Orthorhombic Be8ZrTa3 from first principles

Be8ZrTa3 was modelled from Be2Hf (P6/mmm) by replacing 75% of the Hf by Zr in an ordered pattern, then replacing Zr by Ta, then replacing Hf by Zr.

r2SCAN: meta-GGA DFT (our DFT code), gave the structure
HSE06: hybrid DFT (our DFT code), relaxed for itself
PBEsol: plane-wave DFT (our DFT code), relaxed for itself
PBEsol+SOC: all-electron DFT (FLEUR), at the r2SCAN geometry

Computing times, on virtual CPUs of a shared AMD EPYC server
Method | k-points | One run
r2SCAN (our DFT code) | 7×7×7 | 60 s on 1 CPU
r2SCAN (VASP) | 7×7×7 | not given
PBEsol (our DFT code) | 7×7×7 | 29 s on 1 CPU
PBEsol+SOC (FLEUR) | 7×7×7 | not given
SCAN+rVV10 (VASP) | 7×7×7 | not given
LAK (VASP) | 7×7×7 | not given
HISS (our DFT code) | 7×7×7 | 56 s on 6 CPUs
HSE06 (our DFT code) | 7×7×7 | 49 s on 6 CPUs
One run is the wall time to compute the 12-atom cell from scratch, at fixed geometry with those k-points, plus any analysis of its bands, orbitals and charges, which differs between methods.

HSE06 tends to make a metal's bands too wide and its moments too large, so a GGA is often nearer to measurement. The density of states is a broadened average over interpolated bands, and can be 20% or more from the value at the Fermi level itself.

Property | r2SCAN | HSE06 | PBEsol | PBEsol+SOC
Formation energy (eV/atom) | −0.207 | −0.236 | −0.172 | n/a
Volume per atom (Å³) | 11.86 | 11.79 | 11.68 | n/a
Bulk modulus (GPa) | 163 | 166 | 163 | n/a
Density of states within 0.4 eV of E_F (states/eV per atom) | 0.34 | 0.28 | 0.37 | 0.39
Shear modulus (GPa) | 140 | 148 | 136 | n/a
Debye temperature from elasticity (K) | 592 | 607 | 583 | n/a
Highest phonon at Γ (cm⁻¹) | n/a | 721 | 718 | n/a

It has no band gap in r2SCAN. It has none in HISS or HSE06 either.

At 0 K, PBEsol finds it unstable, with imaginary vibration at the zone centre (down to 33i cm⁻¹).

data_Be8ZrTa3
_symmetry_space_group_name_H-M 'Fmmm'
_symmetry_Int_Tables_number 69
_cell_length_a 6.106
_cell_length_b 7.339
_cell_length_c 12.7
_cell_angle_alpha 90
_cell_angle_beta 90
_cell_angle_gamma 90
loop_
_atom_site_label
_atom_site_fract_x
_atom_site_fract_y
_atom_site_fract_z
Be1 0.25 0.25 0.0852
Be2 0.2389 0 0.1683
Ta1 0 0 0
Ta2 0 0.25 0.25
Zr1 0 0 0.5